Relaxed structures: Sb4Te3

Biaxial strain was applied to Sb4Te3 in the (0001) plane. Positive strain is tensile. The atoms and the rest of the lattice relaxed, so that the only stress is the imposed one.

Sb4Te3 (R-3m), relaxed in optPBE-vdW (VASP):
{"group": "R-3m", "cell": {"a": 4.383, "c": 85.473}, "sites": [["Sb", "6c", 0, 0, 0.0324], ["Sb", "6c", 0, 0, 0.2505], ["Sb", "6c", 0, 0, 0.3191], ["Sb", "6c", 0, 0, 0.463], ["Te", "6c", 0, 0, 0.1061], ["Te", "6c", 0, 0, 0.1838], ["Te", "6c", 0, 0, 0.396]]}

Sb4Te3 (R-3m), -0.75% biaxial strain in the (0001) plane, relaxed in r2SCAN+D3(BJ) (VASP):
{"group": "R-3m", "cell": {"a": 4.268, "c": 84.868}, "sites": [["Sb", "6c", 0, 0, 0.0319], ["Sb", "6c", 0, 0, 0.2508], ["Sb", "6c", 0, 0, 0.3195], ["Sb", "6c", 0, 0, 0.4624], ["Te", "6c", 0, 0, 0.1057], ["Te", "6c", 0, 0, 0.1843], ["Te", "6c", 0, 0, 0.3957]]}

Sb4Te3 (R-3m), -0.75% biaxial strain in the (0001) plane, relaxed in rev-vdW-DF2 (VASP):
{"group": "R-3m", "cell": {"a": 4.308, "c": 83.675}, "sites": [["Sb", "6c", 0, 0, 0.0325], ["Sb", "6c", 0, 0, 0.2508], ["Sb", "6c", 0, 0, 0.3195], ["Sb", "6c", 0, 0, 0.4633], ["Te", "6c", 0, 0, 0.1061], ["Te", "6c", 0, 0, 0.1829], ["Te", "6c", 0, 0, 0.3951]]}

Sb4Te3 (R-3m), -0.75% biaxial strain in the (0001) plane, relaxed in optPBE-vdW (VASP):
{"group": "R-3m", "cell": {"a": 4.35, "c": 86.35}, "sites": [["Sb", "6c", 0, 0, 0.0323], ["Sb", "6c", 0, 0, 0.2504], ["Sb", "6c", 0, 0, 0.3191], ["Sb", "6c", 0, 0, 0.4629], ["Te", "6c", 0, 0, 0.1061], ["Te", "6c", 0, 0, 0.1839], ["Te", "6c", 0, 0, 0.3961]]}

Sb4Te3 (R-3m), -1.5% biaxial strain in the (0001) plane, relaxed in r2SCAN+D3(BJ) (VASP):
{"group": "R-3m", "cell": {"a": 4.235, "c": 85.724}, "sites": [["Sb", "6c", 0, 0, 0.0319], ["Sb", "6c", 0, 0, 0.2506], ["Sb", "6c", 0, 0, 0.3196], ["Sb", "6c", 0, 0, 0.4624], ["Te", "6c", 0, 0, 0.1058], ["Te", "6c", 0, 0, 0.1843], ["Te", "6c", 0, 0, 0.3959]]}

Sb4Te3 (R-3m), -1.5% biaxial strain in the (0001) plane, relaxed in rev-vdW-DF2 (VASP):
{"group": "R-3m", "cell": {"a": 4.276, "c": 84.423}, "sites": [["Sb", "6c", 0, 0, 0.0325], ["Sb", "6c", 0, 0, 0.2508], ["Sb", "6c", 0, 0, 0.3195], ["Sb", "6c", 0, 0, 0.4632], ["Te", "6c", 0, 0, 0.1061], ["Te", "6c", 0, 0, 0.183], ["Te", "6c", 0, 0, 0.3952]]}

Sb4Te3 (R-3m), -1.5% biaxial strain in the (0001) plane, relaxed in optPBE-vdW (VASP):
{"group": "R-3m", "cell": {"a": 4.317, "c": 87.247}, "sites": [["Sb", "6c", 0, 0, 0.0323], ["Sb", "6c", 0, 0, 0.2503], ["Sb", "6c", 0, 0, 0.3191], ["Sb", "6c", 0, 0, 0.4628], ["Te", "6c", 0, 0, 0.1061], ["Te", "6c", 0, 0, 0.184], ["Te", "6c", 0, 0, 0.3963]]}

Sb4Te3 (R-3m), -2.25% biaxial strain in the (0001) plane, relaxed in r2SCAN+D3(BJ) (VASP):
{"group": "R-3m", "cell": {"a": 4.203, "c": 86.743}, "sites": [["Sb", "6c", 0, 0, 0.0317], ["Sb", "6c", 0, 0, 0.2503], ["Sb", "6c", 0, 0, 0.3196], ["Sb", "6c", 0, 0, 0.4625], ["Te", "6c", 0, 0, 0.106], ["Te", "6c", 0, 0, 0.1843], ["Te", "6c", 0, 0, 0.3963]]}

Sb4Te3 (R-3m), -2.25% biaxial strain in the (0001) plane, relaxed in rev-vdW-DF2 (VASP):
{"group": "R-3m", "cell": {"a": 4.243, "c": 85.173}, "sites": [["Sb", "6c", 0, 0, 0.0325], ["Sb", "6c", 0, 0, 0.2508], ["Sb", "6c", 0, 0, 0.3195], ["Sb", "6c", 0, 0, 0.4631], ["Te", "6c", 0, 0, 0.1061], ["Te", "6c", 0, 0, 0.1831], ["Te", "6c", 0, 0, 0.3952]]}

Sb4Te3 (R-3m), -2.25% biaxial strain in the (0001) plane, relaxed in optPBE-vdW (VASP):
{"group": "R-3m", "cell": {"a": 4.284, "c": 88.205}, "sites": [["Sb", "6c", 0, 0, 0.0323], ["Sb", "6c", 0, 0, 0.2501], ["Sb", "6c", 0, 0, 0.3191], ["Sb", "6c", 0, 0, 0.4628], ["Te", "6c", 0, 0, 0.1062], ["Te", "6c", 0, 0, 0.1841], ["Te", "6c", 0, 0, 0.3966]]}

Sb4Te3 (R-3m), -2.25% biaxial strain in the (0001) plane, other dimensions held, relaxed in r2SCAN+D3(BJ) (VASP):
{"group": "R-3m", "cell": {"a": 4.203, "c": 84.044}, "sites": [["Sb", "6c", 0, 0, 0.0322], ["Sb", "6c", 0, 0, 0.2509], ["Sb", "6c", 0, 0, 0.3197], ["Sb", "6c", 0, 0, 0.4629], ["Te", "6c", 0, 0, 0.1059], ["Te", "6c", 0, 0, 0.1834], ["Te", "6c", 0, 0, 0.3952]]}

Sb4Te3 (R-3m), -2.25% biaxial strain in the (0001) plane, other dimensions held, relaxed in rev-vdW-DF2 (VASP):
{"group": "R-3m", "cell": {"a": 4.243, "c": 82.935}, "sites": [["Sb", "6c", 0, 0, 0.0327], ["Sb", "6c", 0, 0, 0.251], ["Sb", "6c", 0, 0, 0.3197], ["Sb", "6c", 0, 0, 0.4635], ["Te", "6c", 0, 0, 0.1062], ["Te", "6c", 0, 0, 0.1823], ["Te", "6c", 0, 0, 0.3946]]}

Sb4Te3 (R-3m), -2.25% biaxial strain in the (0001) plane, other dimensions held, relaxed in optPBE-vdW (VASP):
{"group": "R-3m", "cell": {"a": 4.284, "c": 85.47}, "sites": [["Sb", "6c", 0, 0, 0.0325], ["Sb", "6c", 0, 0, 0.2506], ["Sb", "6c", 0, 0, 0.3194], ["Sb", "6c", 0, 0, 0.4633], ["Te", "6c", 0, 0, 0.1062], ["Te", "6c", 0, 0, 0.1831], ["Te", "6c", 0, 0, 0.3956]]}
